Monoclinic SrLaZn2Si2 from first principles

SrLaZn2Si2 was derived from SrLaZn2Si2 (P-3m1) by rearranging the Sr and La atoms into a pattern of space group P-1.

VASP relaxed the cell in r2SCAN, with PBE PAW potentials (Si, Zn, Sr_sv, La), a 450 eV cutoff, Gaussian smearing of 0.1 eV. That geometry also served for N12 (VASP). A copy was also relaxed with PBEsol (VASP) and the machine-learned potential PET-OMat-S.

Computing times, on virtual CPUs of a shared Intel Xeon server
Method | k-points | One run
r2SCAN (VASP) | 5×5×4 | 11 min on 16 CPUs
PBEsol (VASP) | 5×5×4 | 5.1 min on 16 CPUs
N12 (VASP) | 5×5×4 | 4.2 min on 12 CPUs
PET-OMat-S | n/a | under 1 s on 1 CPU
One run is the wall time to compute the 24-atom cell from scratch, at fixed geometry with those k-points, plus any analysis of its bands, orbitals and charges, which differs between methods.

N12 is a nonseparable gradient functional of the Minnesota family, fitted to molecules and solids. The density of states is a broadened average over interpolated bands, and can be 20% or more from the value at the Fermi level itself.

Formation energy (eV/atom): r2SCAN gives −0.604, PBEsol gives −0.541, PET-OMat-S gives −0.529
Volume per atom (Å³): r2SCAN gives 23.07, PBEsol gives 22.33, PET-OMat-S gives 23.27
Bulk modulus (GPa): PET-OMat-S gives 62
Density of states within 0.4 eV of E_F (states/eV per atom): r2SCAN gives 0.44, PBEsol gives 0.49, N12 gives 0.53

It has no band gap in r2SCAN, and the states at the Fermi level are mainly La d and Zn p. PBEsol in the program GPAW has no result, as it didn't converge within the allowed steps.

At 0 K, PET-OMat-S finds no imaginary vibration at the zone centre. In r2SCAN another ordering, of space group P-3m1, lies 23 meV/atom lower.

data_SrLaZn2Si2
_symmetry_space_group_name_H-M 'C2/c'
_symmetry_Int_Tables_number 15
_cell_length_a 8.459
_cell_length_b 14.643
_cell_length_c 8.941
_cell_angle_alpha 90
_cell_angle_beta 90.15
_cell_angle_gamma 90
loop_
_atom_site_label
_atom_site_fract_x
_atom_site_fract_y
_atom_site_fract_z
Si1 0.2469 0.417 0.2588
Si2 0 0.168 0.25
Si3 0 0.6658 0.25
Zn1 0.2495 0.0835 0.2551
Zn2 0 0.1666 0.75
Zn3 0 0.3331 0.25
Sr1 0 0 0
Sr2 0.25 0.25 0
La1 0.25 0.75 0
La2 0 0.5 0